Relaxed structures: ZrTi5N6

One point defect at a time was put into ZrTi5N6: N vacancy (next to 6 Ti); Zr-on-Ti antisite (site 1 of 3). The perfect cell has 24 atoms. Its lattice was held, and the atoms relaxed.

A neutral N vacancy (next to 6 Ti) in ZrTi5N6 (C2/m), 24-atom cell, relaxed in PBE:
23
Lattice="0 -6.1028 0 1.7634 -3.0514 -4.9815 6.1575 -1.5257 4.9764" pbc="T T T"
N 2.703 -7.63 -3.753
N 2.703 -4.579 -3.761
Ti 3.543 -6.048 -2.538
Ti 3.531 -3.106 -2.543
N 4.395 -4.577 -1.255
N 1.834 -6.111 -1.174
N 1.839 -3.042 -1.179
Ti 5.287 -6.05 0.013
Ti 2.682 -4.576 0.03
Ti 0.029 -3.058 0.008
Ti 5.281 -3.106 0.013
Ti 2.608 -1.526 0.069
N 6.089 -7.628 1.155
N 3.525 -6.104 1.25
N 6.09 -4.575 1.172
N 3.523 -3.051 1.249
Ti 4.413 -4.575 2.441
Zr 7.034 -9.147 2.489
Zr 7.03 -6.109 2.498
Ti 4.333 -1.528 2.478
N 5.212 -6.093 3.764
N 5.214 -3.06 3.762
Ti 6.15 -7.623 4.968

A neutral Zr-on-Ti antisite (site 1 of 3) in ZrTi5N6 (C2/m), 24-atom cell, relaxed in PBE:
24
Lattice="0 -6.1028 0 1.7634 -3.0514 -4.9815 6.1575 -1.5257 4.9764" pbc="T T T"
N 2.729 -7.59 -3.732
N 2.731 -4.614 -3.728
Ti 3.582 -9.15 -2.469
Ti 3.567 -6.106 -2.497
Zr 0.882 -4.577 -2.491
Zr 0.882 -1.526 -2.491
N 4.393 -7.631 -1.253
N 4.403 -4.574 -1.254
N 1.881 -6.1 -1.202
N 1.824 -3.054 -1.176
Ti 5.245 -9.136 -0.023
Ti 5.235 -6.122 -0.031
Ti 2.686 -4.558 0.026
Ti 0 -3.051 0
Ti 2.676 -1.544 0.018
Zr 0 0 0
N 6.097 -7.626 1.171
N 3.518 -6.106 1.249
N 6.04 -4.579 1.197
N 3.528 -3.049 1.247
Ti 4.354 -4.574 2.492
Ti 4.338 -1.53 2.464
N 5.19 -6.066 3.723
N 5.192 -3.09 3.727
